Relaxed structures: RhIn

In RhIn, one In atom in 16 was replaced by Al or Ge. All runs used one cell of 32 atoms, in which the atoms and the lattice relaxed.

Al substituting for In in RhIn (Pm-3m), 1 in 16, relaxed in r2SCAN (VASP):
{"group": "Fm-3m", "cell": {"a": 12.79}, "sites": [["Al", "4a", 0, 0, 0], ["In", "4b", 0, 0, 0.5], ["In", "8c", 0.25, 0.25, 0.25], ["In", "24d", 0, 0.25, 0.25], ["In", "24e", 0, 0, 0.2497], ["Rh", "32f", 0.1215, 0.1215, 0.1215], ["Rh", "32f", 0.1255, 0.1255, 0.3745]]}

Al substituting for In in RhIn (Pm-3m), 1 in 16, relaxed in PBEsol (GPAW):
{"group": "Fm-3m", "cell": {"a": 12.728}, "sites": [["Al", "4a", 0, 0, 0], ["In", "4b", 0, 0, 0.5], ["In", "8c", 0.25, 0.25, 0.25], ["In", "24d", 0, 0.25, 0.25], ["In", "24e", 0, 0, 0.2498], ["Rh", "32f", 0.1217, 0.1217, 0.1217], ["Rh", "32f", 0.1255, 0.1255, 0.3745]]}

Ge substituting for In in RhIn (Pm-3m), 1 in 16, relaxed in r2SCAN (VASP):
{"group": "Fm-3m", "cell": {"a": 12.802}, "sites": [["Ge", "4a", 0, 0, 0], ["In", "4b", 0, 0, 0.5], ["In", "8c", 0.25, 0.25, 0.25], ["In", "24d", 0, 0.25, 0.25], ["In", "24e", 0, 0, 0.2529], ["Rh", "32f", 0.1194, 0.1194, 0.1194], ["Rh", "32f", 0.1263, 0.1263, 0.3737]]}

Ge substituting for In in RhIn (Pm-3m), 1 in 16, relaxed in PBEsol (GPAW):
{"group": "Fm-3m", "cell": {"a": 12.738}, "sites": [["Ge", "4a", 0, 0, 0], ["In", "4b", 0, 0, 0.5], ["In", "8c", 0.25, 0.25, 0.25], ["In", "24d", 0, 0.25, 0.25], ["In", "24e", 0, 0, 0.2529], ["Rh", "32f", 0.1195, 0.1195, 0.1195], ["Rh", "32f", 0.1263, 0.1263, 0.3737]]}
